Monoclinic La6Ge2SeS3 from first principles

This crystal was built from La3GeSe2 (Immm) by replacing 75% of the Se by S in an ordered pattern.

How was it computed?
We optimised the atoms and lattice with plane-wave r2SCAN, keeping the symmetry. For comparison we relaxed it with the hybrid HSE06 and PBEsol.

Computing times, on virtual CPUs of a shared AMD EPYC server
Method | k-points | One run
r2SCAN | 6×6×5 | 2.5 min on 2 CPUs
PBEsol | 6×6×5 | 2.5 min on 1 CPU
HSE06 | 6×6×5 | 98 s on 12 CPUs
One run is the wall time to compute the 12-atom cell from scratch, at fixed geometry with those k-points, plus any analysis of its bands, orbitals and charges, which differs between methods.

The formation energy's elemental references include the S8 molecule. HSE06 tends to make a metal's bands too wide and its moments too large, so a GGA is often nearer to measurement. The density of states is a broadened average over interpolated bands, and can be 20% or more from the value at the Fermi level itself.

Where are the atoms?
The crystal is monoclinic (C2). Its primitive cell in POSCAR format:
La6Ge2SeS3
1.0
-2.1587 -3.0277 -6.4264
2.1587 3.0277 -6.4264
4.3164 -6.0548 0
Ge S Se La
2 3 1 6
Direct
0.7514 0.2514 0.75
0.25 0.75 0.25
0.083 0.583 0.75
0.5845 0.0845 0.25
0.4155 0.9155 0.75
0.9158 0.4158 0.25
0.0008 0.9939 0.997
0.4939 0.5008 0.503
0.1714 0.1624 0.5032
0.6624 0.6714 0.9968
0.3389 0.3324 0.9977
0.8324 0.8389 0.5023

What does the calculation predict?
Property | r2SCAN | HSE06 | PBEsol
Formation energy (eV/atom) | −1.994 | −1.935 | −1.766
Volume per atom (Å³) | 28.00 | 27.69 | 26.71
Bulk modulus (GPa) | n/a | n/a | 74
Density of states within 0.4 eV of E_F (states/eV per atom) | 0.35 | 0.28 | 0.38

It has no band gap in r2SCAN, and the states at the Fermi level are mainly La d. It has none in HSE06 either.

What is known of its stability?
At 0 K, r2SCAN finds no imaginary vibration at the zone centre.